Relaxed structures: Mo

In pure Mo, a fraction x of the Mo atoms was replaced by Au. Every composition used one cell of 6 atoms, and the atoms and the lattice relaxed.

Mo (R-3m), relaxed in PBE (VASP):
{"group": "R-3m", "cell": {"a": 4.473, "c": 2.738}, "sites": [["Mo", "3a", 0, 0, 0]]}

MoAu (R-3m), relaxed in PBE (VASP):
{"group": "R-3m", "cell": {"a": 4.57, "c": 5.6}, "sites": [["Au", "3b", 0, 0, 0.5], ["Mo", "3a", 0, 0, 0]]}

Au (R-3m), relaxed in PBE (VASP):
{"group": "R-3m", "cell": {"a": 4.678, "c": 2.852}, "sites": [["Au", "3a", 0, 0, 0]]}
